Trigonal ScCu3Al2O6 from first principles

This crystal was modelled from ScCu3In2O6 (P-3m1; itself made from CuInO2 by substitution) by replacing In by Al.

Structure relaxed by r2SCAN in our DFT code. Also run on that structure: G0W0@PBEsol (VASP). Relaxed separately: PBEsol (our DFT code) and the machine-learned potential PET-MAD-S 1.6.

Computing times, on virtual CPUs of a shared AMD EPYC server
Method | k-points | One run
r2SCAN (our DFT code) | 9×9×2 | 29 s on 1 CPU
PBEsol (our DFT code) | 9×9×2 | 20 s on 1 CPU
SCAN (VASP) | 9×9×2 | not given
HISS (our DFT code) | 5×5×1 | 36 s on 1 CPU
HSE06 (VASP) | 5×5×1 | not given
G0W0@PBEsol (VASP) | 6×6×1 | not given
evGW0@r2SCAN (VASP) | 4×4×1 | not given
PET-MAD-S 1.6 | n/a | 1 s on 1 CPU
One run is the wall time to compute the 12-atom cell from scratch, at fixed geometry with those k-points, plus any analysis of its bands, orbitals and charges, which differs between methods.

The G0W0@PBEsol gap is rough, as its basis and k-mesh aren't fully converged.

The crystal is trigonal, P-3m1 (No. 164), with a = 2.965 Å, c = 17.063 Å. Its sites are O 2d (1/3, 2/3, 0.2821), 2d (1/3, 2/3, 0.0660), 2c (0, 0, 0.3913); Sc 1a (0, 0, 0); Cu 2d (1/3, 2/3, 0.1733), 1b (0, 0, 1/2); Al 2d (2/3, 1/3, 0.3367). Sc has 6 O at 2.05 Å; Al has 6 O at 1.95 Å.

Band gap (eV): r2SCAN gives 2.17, G0W0@PBEsol gives 3.07, PBEsol gives 1.88
Formation energy (eV/atom): r2SCAN gives −2.323, PBEsol gives −2.155
Volume per atom (Å³): r2SCAN gives 10.83, PBEsol gives 10.78, PET-MAD-S 1.6 gives 10.86
Mean static permittivity: PBEsol gives 11.0
Bulk modulus (GPa): PBEsol gives 166, PET-MAD-S 1.6 gives 168
Harmonic-mean electron mass (m_e): r2SCAN gives 0.670, PBEsol gives 0.638

In r2SCAN the gap is indirect; the valence edge is mainly Cu d. The self-consistent evGW0@r2SCAN in the program VASP gives a band gap of 3.43 eV. The hybrid HISS in our DFT code disagrees on the band gap, giving 4.05 eV.

At 0 K, PBEsol finds it unstable, with imaginary vibration at the zone centre (down to 43i cm⁻¹), though PBEsol in the program VASP finds no imaginary vibration at the zone centre.